Crystal record: SrCa3Pd4 (P4/mmm)

The starting structure is a calculated one from the Alexandria database (agm005966322).

How was it computed?
Structure relaxed by r2SCAN in the program VASP. Also run on that structure: the hybrid HSE06 (VASP). Relaxed separately: PBEsol (VASP) and the machine-learned potential MACE-MPA-0.

Computing times, on virtual CPUs of a shared Intel Xeon server
Method | k-points | One run
r2SCAN (VASP) | 8×8×5 | not given
r2SCAN (GPAW) | 8×8×5 | 3.5 min on 8 CPUs
PBEsol (VASP) | 8×8×5 | not given
HSE06 (VASP) | 6×6×4 | not given
MACE-MPA-0 | n/a | under 1 s on 1 CPU
One run is the wall time to compute the 8-atom cell from scratch, at fixed geometry with those k-points, plus any analysis of its bands, orbitals and charges, which differs between methods. HSE06 (VASP) takes its exact exchange from every second k-point along each axis.

HSE06 tends to make a metal's bands too wide and its moments too large, so a GGA is often nearer to measurement. The density of states is a broadened average over interpolated bands, and can be 20% or more from the value at the Fermi level itself.

Where are the atoms?
{"space_group": "P4/mmm (No. 123)", "abc_angstrom": [5.036, 5.036, 7.132], "angles": [90, 90, 90], "sites": [["Ca", "1b", 0, 0, 0.5], ["Ca", "1c", 0.5, 0.5, 0], ["Ca", "1d", 0.5, 0.5, 0.5], ["Sr", "1a", 0, 0, 0], ["Pd", "4i", 0, 0.5, 0.2654]]}

What does the calculation predict?
Property | Method and value
Formation energy (eV/atom) | r2SCAN gives −0.616, PBEsol gives −0.559, MACE-MPA-0 gives −0.639
Volume per atom (Å³) | r2SCAN gives 22.61, PBEsol gives 21.82, MACE-MPA-0 gives 22.92
Bulk modulus (GPa) | MACE-MPA-0 gives 53
Density of states within 0.4 eV of E_F (states/eV per atom) | r2SCAN gives 0.34, HSE06 gives 0.27, PBEsol gives 0.38

It has no band gap in r2SCAN, and the states at the Fermi level are mainly Pd d and Pd s. It has none in HSE06 either.

What is known of its stability?
At 0 K, MACE-MPA-0 finds no imaginary vibration in a supercell of 64 atoms.